Relaxed structures: Sc4PdAu2Ga

In Sc4PdAu2Ga, one Ga atom in 4 was replaced by Zn or In. All runs used one cell of 32 atoms, in which the atoms and the lattice relaxed.

Sc4PdAu2Ga (R-3m), relaxed in r2SCAN+SOC:
{"group": "R-3m", "cell": {"a": 4.742, "c": 23.181}, "sites": [["Au", "6c", 0, 0, 0.2463], ["Ga", "3b", 0, 0, 0.5], ["Pd", "3a", 0, 0, 0], ["Sc", "6c", 0, 0, 0.1226], ["Sc", "6c", 0, 0, 0.3731]]}

Zn substituting for Ga in Sc4PdAu2Ga (R-3m), 1 in 4, relaxed in r2SCAN:
{"group": "R-3m", "cell": {"a": 9.492, "c": 23.217}, "sites": [["Au", "6c", 0, 0, 0.2535], ["Au", "18h", 0.0044, 0.5022, 0.7459], ["Ga", "9e", 0, 0.5, 0], ["Pd", "3b", 0, 0, 0.5], ["Pd", "9d", 0, 0.5, 0.5], ["Sc", "6c", 0, 0, 0.127], ["Sc", "6c", 0, 0, 0.3776], ["Sc", "18h", 0.0004, 0.5002, 0.6226], ["Sc", "18h", 0.0007, 0.5004, 0.1268], ["Zn", "3a", 0, 0, 0]]}

Zn substituting for Ga in Sc4PdAu2Ga (R-3m), 1 in 4, relaxed in PBEsol:
{"group": "R-3m", "cell": {"a": 9.411, "c": 23.037}, "sites": [["Au", "6c", 0, 0, 0.2546], ["Au", "18h", 0.0029, 0.5014, 0.7452], ["Ga", "9e", 0, 0.5, 0], ["Pd", "3b", 0, 0, 0.5], ["Pd", "9d", 0, 0.5, 0.5], ["Sc", "6c", 0, 0, 0.1271], ["Sc", "6c", 0, 0, 0.3779], ["Sc", "18h", 0.0003, 0.5002, 0.127], ["Sc", "18h", 0.0006, 0.5003, 0.6223], ["Zn", "3a", 0, 0, 0]]}

Zn substituting for Ga in Sc4PdAu2Ga (R-3m), 1 in 4, relaxed in r2SCAN+SOC:
{"group": "R-3m", "cell": {"a": 9.479, "c": 23.177}, "sites": [["Au", "6c", 0, 0, 0.2538], ["Au", "18h", 0.0043, 0.5021, 0.7457], ["Ga", "9e", 0, 0.5, 0], ["Pd", "3b", 0, 0, 0.5], ["Pd", "9d", 0, 0.5, 0.5], ["Sc", "6c", 0, 0, 0.127], ["Sc", "6c", 0, 0, 0.3777], ["Sc", "18h", 0.0005, 0.5002, 0.6226], ["Sc", "18h", 0.0007, 0.5003, 0.1269], ["Zn", "3a", 0, 0, 0]]}

Zn substituting for Ga in Sc4PdAu2Ga (R-3m), 1 in 4, relaxed in HSE06:
{"group": "R-3m", "cell": {"a": 9.519, "c": 23.275}, "sites": [["Au", "6c", 0, 0, 0.2534], ["Au", "18h", 0.0038, 0.5019, 0.7459], ["Ga", "9e", 0, 0.5, 0], ["Pd", "3b", 0, 0, 0.5], ["Pd", "9d", 0, 0.5, 0.5], ["Sc", "6c", 0, 0, 0.1271], ["Sc", "6c", 0, 0, 0.3777], ["Sc", "18h", 0.0002, 0.5001, 0.6225], ["Sc", "18h", 0.0007, 0.5003, 0.1269], ["Zn", "3a", 0, 0, 0]]}

In substituting for Ga in Sc4PdAu2Ga (R-3m), 1 in 4, relaxed in r2SCAN:
{"group": "R-3m", "cell": {"a": 9.533, "c": 23.284}, "sites": [["Au", "6c", 0, 0, 0.2539], ["Au", "18h", 0.0033, 0.5016, 0.7454], ["Ga", "9e", 0, 0.5, 0], ["In", "3a", 0, 0, 0], ["Pd", "3b", 0, 0, 0.5], ["Pd", "9d", 0, 0.5, 0.5], ["Sc", "6c", 0, 0, 0.13], ["Sc", "6c", 0, 0, 0.3781], ["Sc", "18h", 0.003, 0.5015, 0.1271], ["Sc", "18h", 0.007, 0.5035, 0.3788]]}

In substituting for Ga in Sc4PdAu2Ga (R-3m), 1 in 4, relaxed in PBEsol:
{"group": "R-3m", "cell": {"a": 9.45, "c": 23.104}, "sites": [["Au", "6c", 0, 0, 0.2548], ["Au", "18h", 0.0022, 0.5011, 0.7445], ["Ga", "9e", 0, 0.5, 0], ["In", "3a", 0, 0, 0], ["Pd", "3b", 0, 0, 0.5], ["Pd", "9d", 0, 0.5, 0.5], ["Sc", "6c", 0, 0, 0.13], ["Sc", "6c", 0, 0, 0.3784], ["Sc", "18h", 0.0027, 0.5013, 0.1273], ["Sc", "18h", 0.0065, 0.5033, 0.3791]]}

In substituting for Ga in Sc4PdAu2Ga (R-3m), 1 in 4, relaxed in r2SCAN+SOC:
{"group": "R-3m", "cell": {"a": 9.519, "c": 23.248}, "sites": [["Au", "6c", 0, 0, 0.2541], ["Au", "18h", 0.0031, 0.5016, 0.7452], ["Ga", "9e", 0, 0.5, 0], ["In", "3a", 0, 0, 0], ["Pd", "3b", 0, 0, 0.5], ["Pd", "9d", 0, 0.5, 0.5], ["Sc", "6c", 0, 0, 0.13], ["Sc", "6c", 0, 0, 0.3782], ["Sc", "18h", 0.0029, 0.5014, 0.1271], ["Sc", "18h", 0.0068, 0.5034, 0.3788]]}

In substituting for Ga in Sc4PdAu2Ga (R-3m), 1 in 4, relaxed in HSE06:
{"group": "R-3m", "cell": {"a": 9.555, "c": 23.345}, "sites": [["Au", "6c", 0, 0, 0.2539], ["Au", "18h", 0.0026, 0.5013, 0.7456], ["Ga", "9e", 0, 0.5, 0], ["In", "3a", 0, 0, 0], ["Pd", "3b", 0, 0, 0.5], ["Pd", "9d", 0, 0.5, 0.5], ["Sc", "6c", 0, 0, 0.1298], ["Sc", "6c", 0, 0, 0.3781], ["Sc", "18h", 0.0026, 0.5013, 0.1271], ["Sc", "18h", 0.0066, 0.5033, 0.3787]]}
